Na14Co2O9 (P-3)

The starting structure is that of Na14Cd2O9 (P-3), with Cd replaced by Co.

VASP relaxed the atoms and the lattice in PBE+U, with PBE PAW potentials (O, Na_pv, Co), a 520 eV cutoff, Gaussian smearing of 0.05 eV, U = 3.32 eV on Co d and 4×4×3 k-points along the computed cell's own vectors. r2SCAN was run once at that geometry, with no U, from the same starting spins. The spins are collinear and spin–orbit coupling is left out, so no moment has an orbital part. An atom's moment is the part within a sphere round it, so the atoms' moments needn't add up to the cell's. In a test, such moments on V to Ni lay typically 0.2 to 0.4 μB from measured ordered moments. In a test, a search of spin orders like the one below ended with antiparallel spins for three in four known antiferromagnets, and with parallel ones for seven in eight ferromagnets.

Computing times, on virtual CPUs of a shared Intel Xeon server
Method | k-points | Work | Runs | Total CPU time
PBE+U (VASP) | 4×4×3 | 1 cell of 25 atoms, relaxed | 3 | 57 min
r2SCAN (VASP) | 4×4×3 | 1 cell of 25 atoms, fixed geometry | 1 | 52 min
A total includes any relaxation, mostly from another method's geometry, and further runs for band edges, spin states, other properties or references, whose cells and meshes can differ.

The PBE+U formation energy is against the pure elements, each relaxed by the same method but with no U on Co. It includes the fitted corrections of Wang et al. (2021) that the Materials Project uses: −0.687 eV for each O and −1.638 eV for each Co. In a test on known compounds, such values lay typically 0.05 eV per atom from measured enthalpies, and over 0.18 in one case of ten. It doesn't show whether the crystal is stable against other compounds.

The crystal is trigonal (P-3). Its 25-atom cell in fractional coordinates:
a, b, c = 6.659, 6.659, 9.378 Å; α, β, γ = 90°, 90°, 120°
O 0.3046 0.9416 0.3363
O 0.6369 0.6954 0.3363
O 0.0584 0.3631 0.3363
O 0.6954 0.0584 0.6637
O 0.3631 0.3046 0.6637
O 0.9416 0.6369 0.6637
O 0 0 0
O 0.6667 0.3333 0.9554
O 0.3333 0.6667 0.0446
Na 0.3254 0.3602 0.9079
Na 0.9652 0.3254 0.0921
Na 0.6398 0.9652 0.9079
Na 0.6882 0.0653 0.407
Na 0.0348 0.6746 0.9079
Na 0 0 0.2507
Na 0 0 0.7493
Na 0.6746 0.6398 0.0921
Na 0.0653 0.3771 0.593
Na 0.3771 0.3118 0.407
Na 0.9347 0.6229 0.407
Na 0.3118 0.9347 0.593
Na 0.6229 0.6882 0.593
Na 0.3602 0.0348 0.0921
Co 0.6667 0.3333 0.7376
Co 0.3333 0.6667 0.2624

Spin moments in μB, in the same order of atoms:
PBE+U: 0.05 0.05 0.05 0.05 0.05 0.05 0.00 0.05 0.05 0.00 0.00 0.00 0.00 0.00 0.00 0.00 0.00 0.00 0.00 0.00 0.00 0.00 0.00 2.64 2.64
r2SCAN: 0.07 0.07 0.07 0.07 0.07 0.07 0.00 0.07 0.07 0.00 0.00 0.00 0.00 0.00 0.00 0.00 0.00 0.00 0.00 0.00 0.00 0.00 0.00 2.57 2.57

Property | Method and value
Net spin moment of the 25-atom cell | PBE+U gives 6.00 μB, r2SCAN gives 6.00 μB
Formation energy | PBE+U gives −1.466 eV/atom
Volume | PBE+U gives 14.40 Å³ per atom

In PBE+U the state given has parallel spins, and a gap at the computed k-points. Its spins started with sizes of 4 μB on Co. The crystal was first relaxed from a start with parallel spins, and one other pattern of signs was then tried at that geometry. The first state is the one given. The other had antiparallel spins that cancel, and lay within 1 meV per atom of Co of it, above or below. So small a difference leaves the true order open. The relaxation kept the symmetry of the atoms and their starting spins. Any distortions of under 0.02 Å were then averaged out.